Relaxed structures: NbW2GeSi5

One point defect at a time was put into NbW2GeSi5: Si vacancy (site 5 of 5); Ge-on-W antisite (next to 2 Ge and 8 Si). The perfect cell has 27 atoms. Its lattice was held, and the atoms relaxed.

NbW2GeSi5 (Cm), relaxed in r2SCAN (VASP):
{"group": "Cm", "cell": {"a": 8.605, "b": 3.243, "c": 9.786, "beta": 112.06}, "sites": [["Ge", "2a", 0.1665, 0.5, 0.5523], ["Nb", "2a", 0.4999, 0.5, 0.669], ["Si", "2a", 0.1651, 0.5, 0.221], ["Si", "2a", 0.1656, 0.5, 0.8919], ["Si", "2a", 0.3333, 0, 0.1104], ["Si", "2a", 0.3348, 0, 0.4378], ["Si", "2a", 0.3375, 0, 0.7882], ["W", "2a", 0.001, 0, 0.0037], ["W", "2a", 0.4963, 0.5, 0.3256]]}

NbW2GeSi5 (Cm), relaxed in PBEsol (Quantum ESPRESSO):
{"group": "Cm", "cell": {"a": 8.602, "b": 3.229, "c": 9.738, "beta": 111.98}, "sites": [["Ge", "2a", 0.1669, 0.5, 0.5529], ["Nb", "2a", 0.4999, 0.5, 0.6689], ["Si", "2a", 0.1655, 0.5, 0.2212], ["Si", "2a", 0.1656, 0.5, 0.8915], ["Si", "2a", 0.333, 0, 0.1103], ["Si", "2a", 0.3349, 0, 0.4386], ["Si", "2a", 0.3368, 0, 0.7872], ["W", "2a", 0.001, 0, 0.0036], ["W", "2a", 0.4965, 0.5, 0.3259]]}

NbW2GeSi5 (Cm), relaxed in rev-vdW-DF2 (CP2K):
{"group": "Cm", "cell": {"a": 8.685, "b": 3.266, "c": 9.856, "beta": 112.02}, "sites": [["Ge", "2a", 0.1663, 0.5, 0.5525], ["Nb", "2a", 0.4997, 0.5, 0.6696], ["Si", "2a", 0.165, 0.5, 0.2209], ["Si", "2a", 0.1652, 0.5, 0.8916], ["Si", "2a", 0.3332, 0, 0.1102], ["Si", "2a", 0.3357, 0, 0.4377], ["Si", "2a", 0.3381, 0, 0.789], ["W", "2a", 0.001, 0, 0.0039], ["W", "2a", 0.4959, 0.5, 0.3246]]}

A neutral Si vacancy (site 5 of 5) in NbW2GeSi5 (Cm), 27-atom cell, relaxed in r2SCAN (VASP):
26
Lattice="4.3027 4.865 0.0168 -4.3027 4.865 -0.0168 -3.7115 0 9.0553" pbc="T T T"
Si 2.476 3.297 0.902
Si -1.836 4.865 0.941
Si 2.476 6.433 0.902
Si 0.63 4.865 1.829
Si 0.622 1.63 1.922
Si 0.622 8.1 1.922
Nb -1.225 3.23 2.988
Nb 3.071 4.865 3.008
Nb -1.225 6.5 2.988
Ge 1.2 3.251 4.085
Ge -3.086 4.865 4.057
Ge 1.2 6.479 4.085
Si -4.951 3.245 5.117
Si -4.951 6.485 5.117
Si -0.703 4.865 5.172
W -2.497 3.2 6.062
W -6.756 4.865 6.082
W -2.497 6.53 6.062
Si -0.055 3.309 7.115
Si -4.209 4.865 7.103
Si -0.055 6.421 7.115
Si -1.868 1.684 8.053
Si -1.868 8.046 8.053
W -7.928 4.865 9.037
W -3.742 3.207 9.051
W -3.742 6.523 9.051

A neutral Si vacancy (site 5 of 5) in NbW2GeSi5 (Cm), 27-atom cell, relaxed in PBEsol (Quantum ESPRESSO):
26
Lattice="4.3012 4.8429 0.0238 -4.3012 4.8429 -0.0238 -3.6952 0 9.0099" pbc="T T T"
W -4.216 4.843 -0.024
Si 2.473 3.29 0.899
Si -1.832 4.843 0.941
Si 2.473 6.396 0.899
Si 0.631 4.843 1.844
Si 0.626 1.624 1.926
Si 0.626 8.062 1.926
Nb -1.22 3.215 2.974
Nb 3.077 4.843 3.003
Nb -1.22 6.471 2.974
Ge -3.079 4.843 4.028
Ge 1.208 3.237 4.059
Ge 1.208 6.449 4.059
Si -4.938 3.23 5.08
Si -0.691 4.843 5.131
Si -4.938 6.456 5.08
W -2.486 3.187 6.034
W -6.746 4.843 6.042
W -2.486 6.498 6.034
Si -0.055 3.302 7.087
Si -4.197 4.843 7.066
Si -0.055 6.384 7.087
Si -1.851 1.668 8.015
Si -1.851 8.018 8.015
W -3.72 3.195 9.004
W -3.72 6.491 9.004

A neutral Si vacancy (site 5 of 5) in NbW2GeSi5 (Cm), 27-atom cell, relaxed in rev-vdW-DF2 (CP2K):
26
Lattice="4.3423 4.8983 0.0205 -4.3423 4.8983 -0.0205 -3.7381 0 9.1199" pbc="T T T"
Si 2.499 3.329 0.901
Si 2.499 6.468 0.901
Si -1.852 4.898 0.952
Si 0.636 4.898 1.84
Si 0.626 1.642 1.935
Si 0.626 8.154 1.935
Nb -1.23 3.251 3
Nb 3.107 4.898 3.027
Nb -1.23 6.546 3
Ge 1.219 3.276 4.113
Ge -3.106 4.898 4.078
Ge 1.219 6.521 4.113
Si -4.997 3.271 5.154
Si -0.715 4.898 5.206
Si -4.997 6.525 5.154
W -2.516 3.218 6.116
W -6.811 4.898 6.133
W -2.516 6.579 6.116
Si -0.067 3.347 7.176
Si -4.213 4.898 7.168
Si -0.067 6.449 7.176
Si -1.878 1.69 8.111
Si -1.878 8.107 8.111
W -3.766 3.228 9.114
W -7.992 4.898 9.095
W -3.766 6.568 9.114

A neutral Ge-on-W antisite (next to 2 Ge and 8 Si) in NbW2GeSi5 (Cm), 27-atom cell, relaxed in r2SCAN (VASP):
27
Lattice="4.3027 4.865 0.0168 -4.3027 4.865 -0.0168 -3.7115 0 9.0553" pbc="T T T"
Si -1.845 1.637 1
Si -1.854 4.865 0.989
Si -1.845 8.093 1
Si 0.605 1.632 1.938
Si 0.604 4.865 1.925
Si 0.605 8.098 1.938
Nb -1.2 3.265 3.005
Nb -5.526 4.865 2.984
Nb -1.2 6.465 3.005
Ge -3.061 1.7 3.939
Ge -3.061 8.03 3.939
Ge -3.094 4.865 4.025
Si -0.576 1.756 5.045
Si -0.576 7.974 5.045
Si -0.711 4.865 5.067
Ge -6.659 4.865 5.903
W -2.473 3.255 6.126
W -2.473 6.475 6.126
Si -4.352 1.656 7.119
Si -4.251 4.865 7.086
Si -4.352 8.074 7.119
Si -1.928 1.676 8.13
Si -1.875 4.865 8.096
Si -1.928 8.054 8.13
W -3.757 3.259 9.032
W -3.757 6.471 9.032
W 0.564 4.865 9.069

A neutral Ge-on-W antisite (next to 2 Ge and 8 Si) in NbW2GeSi5 (Cm), 27-atom cell, relaxed in PBEsol (Quantum ESPRESSO):
27
Lattice="4.3012 4.8429 0.0238 -4.3012 4.8429 -0.0238 -3.6952 0 9.0099" pbc="T T T"
Si -1.84 1.627 0.991
Si -1.845 4.843 0.983
Si -1.84 8.059 0.991
Si 0.614 1.625 1.936
Si 0.611 4.843 1.925
Si 0.614 8.061 1.936
Nb -5.513 4.843 2.948
Nb -1.194 3.247 2.988
Nb -1.194 6.439 2.988
Ge -3.057 1.676 3.926
Ge -3.057 8.01 3.926
Ge -3.084 4.843 3.998
Si -0.576 1.72 5.02
Si -0.694 4.843 5.04
Si -0.576 7.966 5.02
Ge -6.705 4.843 5.941
W -2.461 3.24 6.087
W -2.461 6.445 6.087
Si -4.248 4.843 7.036
Si -4.345 1.653 7.065
Si -4.345 8.033 7.065
Si -1.898 1.667 8.091
Si -1.859 4.843 8.053
Si -1.898 8.019 8.091
W -3.733 3.24 8.984
W 0.586 4.843 9.026
W -3.733 6.446 8.984

A neutral Ge-on-W antisite (next to 2 Ge and 8 Si) in NbW2GeSi5 (Cm), 27-atom cell, relaxed in rev-vdW-DF2 (CP2K):
27
Lattice="4.3423 4.8983 0.0205 -4.3423 4.8983 -0.0205 -3.7381 0 9.1199" pbc="T T T"
Si -1.85 1.642 1.004
Si -1.859 4.898 0.993
Si -1.85 8.154 1.004
Si 0.618 1.647 1.942
Si 0.613 4.898 1.931
Si 0.618 8.15 1.942
Nb -1.2 3.286 3.012
Nb -5.555 4.898 2.96
Nb -1.2 6.511 3.012
Ge -3.078 1.686 3.975
Ge -3.118 4.898 4.049
Ge -3.078 8.111 3.975
Si -0.588 1.747 5.076
Si -0.735 4.898 5.093
Si -0.588 8.05 5.076
Ge -6.801 4.898 6.087
W -2.488 3.28 6.173
W -2.488 6.516 6.173
Si -4.28 4.898 7.127
Si -4.405 1.695 7.158
Si -4.405 8.101 7.158
Si -1.879 4.898 8.146
Si -1.925 1.704 8.207
Si -1.925 8.093 8.207
W -3.776 3.278 9.089
W 0.588 4.898 9.12
W -3.776 6.519 9.089
